Relaxed structures: Hf2SnSiO8

In Hf2SnSiO8, a fraction x of the Si atoms was replaced by Ge. Every composition used one cell of 24 atoms with 2 of these sites, and the atoms and the lattice relaxed.

Hf2SnSiO8 (I-4m2), relaxed in PBEsol (VASP):
{"group": "I-4m2", "cell": {"a": 6.681, "c": 6.361}, "sites": [["Hf", "2a", 0, 0, 0], ["Hf", "2d", 0, 0.5, 0.75], ["O", "8i", 0, 0.1947, 0.721], ["O", "8i", 0, 0.3179, 0.0741], ["Si", "2c", 0, 0.5, 0.25], ["Sn", "2b", 0, 0, 0.5]]}

Hf4Sn2SiGeO16 (P-4m2), unstable to distortion according to a learned potential, relaxed in PBEsol (VASP):
{"group": "P-4m2", "cell": {"a": 6.69, "c": 6.44}, "sites": [["Ge", "1b", 0.5, 0.5, 0], ["Hf", "1a", 0, 0, 0], ["Hf", "1c", 0.5, 0.5, 0.5], ["Hf", "2g", 0, 0.5, 0.2585], ["O", "4j", 0, 0.1818, 0.3258], ["O", "4j", 0, 0.306, 0.9757], ["O", "4k", 0.1938, 0.5, 0.5359], ["O", "4k", 0.3138, 0.5, 0.1934], ["Si", "1d", 0, 0, 0.5], ["Sn", "2g", 0, 0.5, 0.7555]]}

Hf2SnGeO8 (I-4m2), relaxed in PBEsol (VASP):
{"group": "I-4m2", "cell": {"a": 6.703, "c": 6.513}, "sites": [["Ge", "2c", 0, 0.5, 0.25], ["Hf", "2a", 0, 0, 0], ["Hf", "2d", 0, 0.5, 0.75], ["O", "8i", 0, 0.193, 0.719], ["O", "8i", 0, 0.3145, 0.0578], ["Sn", "2b", 0, 0, 0.5]]}
